Relaxed structures: InAu2Sb

One point defect at a time was put into InAu2Sb: Sb vacancy; In-on-Au antisite (next to 2 Au, 2 In and 4 Sb); Au vacancy (next to 2 Au, 4 In and 2 Sb). The perfect cell has 32 atoms. Its lattice was held, and the atoms relaxed.

InAu2Sb (Pm), relaxed in PBEsol:
{"group": "Pm", "cell": {"a": 4.048, "b": 3.945, "c": 5.574, "beta": 106.09}, "sites": [["Au", "1a", 0.9806, 0, 0.9965], ["Au", "1b", 0.6903, 0.5, 0.6167], ["In", "1a", 0.1633, 0, 0.5194], ["Sb", "1b", 0.5098, 0.5, 0.0957]]}

A neutral Sb vacancy in InAu2Sb (Pm), 32-atom cell, relaxed in r2SCAN:
31
Lattice="-6.9432 0 -5.471 1.3447 7.9132 -5.3941 1.3447 -7.9132 -5.3941" pbc="T T T"
In -4.358 0.004 -13.507
Au -2.307 -1.931 -12.946
Au -2.343 1.978 -12.874
Au -5.561 -3.922 -10.871
Au -1.525 -3.982 -10.836
Au -1.379 -0.073 -10.826
Sb -3.69 1.978 -10.39
Sb -3.475 -5.935 -10.301
Sb 0.574 -2.229 -10.287
Sb -3.558 -1.891 -10.323
Sb -3.558 5.847 -10.323
Sb 0.465 1.978 -10.226
In -5.702 -3.961 -8.113
In -5.69 0.065 -8.108
In -5.69 3.892 -8.108
In -1.448 -4.058 -8.039
In -1.491 0.022 -7.985
In -1.491 3.935 -7.985
Au -3.651 -2.026 -7.551
Au -3.584 1.978 -7.554
Au 0.486 -2.007 -7.479
Au 0.486 5.963 -7.479
Au 0.535 -5.935 -7.369
Au 0.482 1.978 -7.374
Au -6.906 -0.035 -5.477
Au -2.724 -3.884 -5.432
Au -2.869 0.026 -5.442
Au 1.348 0.049 -5.447
Au 1.348 3.908 -5.447
Sb -0.77 -1.728 -4.893
In -2.793 0.101 -2.644

A neutral Sb vacancy in InAu2Sb (Pm), 32-atom cell, relaxed in PBEsol:
31
Lattice="-6.642 0 -5.2434 1.4533 7.8903 -5.3816 1.4533 -7.8903 -5.3816" pbc="T T T"
In -3.834 -0.014 -13.244
Au -1.824 -1.953 -12.752
Au -1.862 1.973 -12.67
Au -1.29 -3.965 -10.738
Au -1.152 -0.036 -10.712
Sb 0.759 -2.116 -10.211
Sb -3.356 1.973 -10.166
Sb 0.744 1.973 -10.182
Sb -3.235 -5.918 -10.108
Sb -3.256 -1.908 -10.127
Sb -3.256 5.853 -10.127
In -1.179 -4.032 -7.949
In -5.287 -3.931 -7.862
In -5.319 0.044 -7.894
In -1.21 0.045 -7.863
In -5.319 3.901 -7.894
In -1.21 3.9 -7.863
Au -3.277 -1.992 -7.37
Au 0.732 -1.989 -7.42
Au -3.264 1.973 -7.354
Au 0.779 1.973 -7.379
Au 0.732 5.934 -7.42
Au 0.792 -5.918 -7.333
Au 1.374 0.026 -5.453
Au 1.374 3.919 -5.453
Au 1.407 -3.893 -5.389
Au -2.743 0.02 -5.357
Au 1.407 7.838 -5.389
Au -2.605 -3.909 -5.33
Sb -0.695 -1.829 -4.83
In -2.632 0.087 -2.568

A neutral In-on-Au antisite (next to 2 Au, 2 In and 4 Sb) in InAu2Sb (Pm), 32-atom cell, relaxed in r2SCAN:
32
Lattice="-6.9432 0 -5.471 1.3447 7.9132 -5.3941 1.3447 -7.9132 -5.3941" pbc="T T T"
In -4.325 0 -13.366
Au -2.308 -1.973 -12.93
Au -2.308 1.973 -12.93
Au -1.461 -3.975 -10.804
Au -1.444 0 -10.8
Au -1.461 3.975 -10.804
Sb -3.617 -1.959 -10.389
Sb -3.617 1.959 -10.389
Sb -3.431 -5.836 -10.311
Sb 0.486 -2.103 -10.284
Sb 0.486 2.103 -10.284
Sb -3.431 5.836 -10.311
In -5.572 0 -8.142
In -5.681 -3.953 -8.022
In -1.53 -3.968 -7.993
In -1.537 0 -8.012
In -5.681 3.953 -8.022
In -1.53 3.968 -7.993
Au -3.619 -1.994 -7.58
Au -3.619 1.994 -7.58
Au 0.507 -5.941 -7.505
Au 0.482 -1.987 -7.511
Au 0.482 1.987 -7.511
Au 0.507 5.941 -7.505
Au -2.831 0 -5.408
Au 1.317 0 -5.398
Au 1.332 -3.988 -5.344
Au 1.332 3.988 -5.344
Sb -0.715 -1.918 -4.911
Sb -0.715 1.918 -4.911
In -2.887 0 -2.612
In -0.03 0 -0.074

A neutral In-on-Au antisite (next to 2 Au, 2 In and 4 Sb) in InAu2Sb (Pm), 32-atom cell, relaxed in PBEsol:
32
Lattice="-6.642 0 -5.2434 1.4533 7.8903 -5.3816 1.4533 -7.8903 -5.3816" pbc="T T T"
In -3.833 0 -13.122
Au -1.847 -1.967 -12.718
Au -1.847 1.967 -12.718
Au -1.216 -3.968 -10.714
Au -1.174 0 -10.713
Au -1.216 3.968 -10.714
Sb 0.693 -2.084 -10.179
Sb -3.295 -1.963 -10.174
Sb -3.295 1.963 -10.174
Sb 0.693 2.084 -10.179
Sb -3.157 -5.819 -10.101
Sb -3.157 5.819 -10.101
In -1.239 -3.96 -7.893
In -5.215 0 -7.932
In -1.238 0 -7.92
In -1.239 3.96 -7.893
In -5.287 -3.939 -7.837
In -5.287 3.939 -7.837
Au 0.772 -5.922 -7.435
Au -3.273 -1.98 -7.379
Au 0.742 -1.992 -7.418
Au -3.273 1.98 -7.379
Au 0.742 1.992 -7.418
Au 0.772 5.922 -7.435
Au 1.376 -3.974 -5.388
Au 1.364 0 -5.427
Au 1.376 3.974 -5.388
Au -2.713 0 -5.344
Sb -0.651 -1.924 -4.844
Sb -0.651 1.924 -4.844
In -2.706 0 -2.543
In -0.091 0 -0.074

A neutral Au vacancy (next to 2 Au, 4 In and 2 Sb) in InAu2Sb (Pm), 32-atom cell, relaxed in r2SCAN:
31
Lattice="-6.9432 0 -5.471 1.3447 7.9132 -5.3941 1.3447 -7.9132 -5.3941" pbc="T T T"
Au -4.251 -0.017 -16.205
In -4.333 -0.004 -13.401
Au -2.262 1.978 -12.973
Au -2.373 -2.049 -12.942
Au -5.596 -3.94 -10.811
Au -5.572 -0.007 -10.832
Au -1.386 0.026 -10.81
Au -5.572 3.963 -10.832
Sb -3.617 -5.935 -10.407
Sb -3.45 1.978 -10.362
Sb 0.587 -1.955 -10.323
Sb -3.57 -1.93 -10.349
Sb -3.57 5.886 -10.349
Sb 0.711 1.978 -10.217
In -1.632 -3.898 -8.074
In -5.678 -3.953 -8.007
In -1.525 -0.037 -8.02
In -5.771 0.094 -8.028
In -5.771 3.862 -8.028
In -1.525 3.993 -8.02
Au 0.469 -2.063 -7.512
Au -3.717 -1.908 -7.548
Au -3.664 1.978 -7.548
Au 0.416 1.978 -7.477
Au 0.469 6.02 -7.512
Au -2.731 -3.983 -5.416
Au -2.754 0.038 -5.448
Au -2.754 3.919 -5.448
Sb -0.757 -2.001 -4.929
Sb -0.616 1.978 -4.881
In -2.977 -0.059 -2.68

A neutral Au vacancy (next to 2 Au, 4 In and 2 Sb) in InAu2Sb (Pm), 32-atom cell, relaxed in PBEsol:
31
Lattice="-6.642 0 -5.2434 1.4533 7.8903 -5.3816 1.4533 -7.8903 -5.3816" pbc="T T T"
In -3.838 0.022 -13.209
Au -1.798 1.973 -12.769
Au -1.891 -1.99 -12.742
Au 2.802 0.027 -10.797
Au -1.166 0.006 -10.728
Sb -3.302 -5.918 -10.208
Sb -3.26 -1.981 -10.153
Sb 0.787 -1.98 -10.223
Sb -3.203 1.973 -10.165
Sb -3.26 5.926 -10.153
Sb 0.843 1.973 -10.127
In -1.228 -3.957 -7.913
In -1.258 -0.051 -7.919
In -1.258 3.996 -7.919
In -5.291 -3.967 -7.827
In -5.353 0.074 -7.824
In -5.353 3.872 -7.824
Au -3.344 -1.955 -7.36
Au 0.753 -2.014 -7.425
Au -3.307 1.973 -7.359
Au 0.644 1.973 -7.37
Au 0.753 5.96 -7.425
Au 1.349 -3.972 -5.416
Au 1.419 -0.017 -5.401
Au 1.419 3.962 -5.401
Au -2.62 -3.951 -5.346
Au -2.626 0.035 -5.332
Au -2.626 3.91 -5.332
Sb -0.667 -1.966 -4.842
Sb -0.569 1.973 -4.773
In -2.682 0.012 -2.531
